HfSnPtTe6 (P3m1)

This crystal was derived from HfSnPtS6 (P3m1; itself made from PtS2 by substitution) by replacing S by Te.

Method
r2SCAN+D3(BJ): meta-GGA DFT (VASP), gave the structure
HSE06+D3(BJ): hybrid DFT (VASP), at the r2SCAN+D3(BJ) geometry
rev-vdW-DF2: plane-wave DFT (VASP), relaxed for itself
LDA: plane-wave DFT (GPAW), at the r2SCAN+D3(BJ) geometry

Computing times, on virtual CPUs of a shared Intel Xeon server
Method | k-points | One run
r2SCAN+D3(BJ) (VASP) | 9×9×2 | not given
r2SCAN+D3(BJ) (GPAW) | 9×9×2 | 2.8 min on 6 CPUs
rev-vdW-DF2 (VASP) | 9×9×2 | not given
LDA (GPAW) | 9×9×2 | 2.9 min on 2 CPUs
r2SCAN (GPAW) | 9×9×2 | 4.7 min on 4 CPUs
HSE06+D3(BJ) (VASP) | 8×8×2 | not given
One run is the wall time to compute the 9-atom cell from scratch, at fixed geometry with those k-points, plus any analysis of its bands, orbitals and charges, which differs between methods. HSE06+D3(BJ) (VASP) takes its exact exchange from every second k-point along each axis.

HSE06+D3(BJ) tends to make a metal's bands too wide and its moments too large, so a GGA is often nearer to measurement. The density of states is a broadened average over interpolated bands, and can be 20% or more from the value at the Fermi level itself.

Properties
Formation energy (eV/atom): r2SCAN+D3(BJ) gives −0.516, rev-vdW-DF2 gives −0.423
Volume per atom (Å³): r2SCAN+D3(BJ) gives 29.38, rev-vdW-DF2 gives 29.19
Density of states at E_F (states/eV per atom): r2SCAN+D3(BJ) gives 0.27, HSE06+D3(BJ) gives 0.19, rev-vdW-DF2 gives 0.43, LDA gives 0.37

It has no band gap in r2SCAN+D3(BJ). It has none in HSE06+D3(BJ) either.

Structure
data_HfSnPtTe6
_symmetry_space_group_name_H-M 'P3m1'
_symmetry_Int_Tables_number 156
_cell_length_a 4.051
_cell_length_b 4.051
_cell_length_c 18.61
_cell_angle_alpha 90
_cell_angle_beta 90
_cell_angle_gamma 120
loop_
_atom_site_label
_atom_site_fract_x
_atom_site_fract_y
_atom_site_fract_z
Te1 0.6667 0.3333 0.256
Te2 0.3333 0.6667 0.1129
Te3 0.6667 0.3333 0.563
Te4 0.3333 0.6667 0.4004
Te5 0.6667 0.3333 0.9222
Te6 0.3333 0.6667 0.7462
Sn1 0 0 0.016
Hf1 0 0 0.6551
Pt1 0 0 0.3283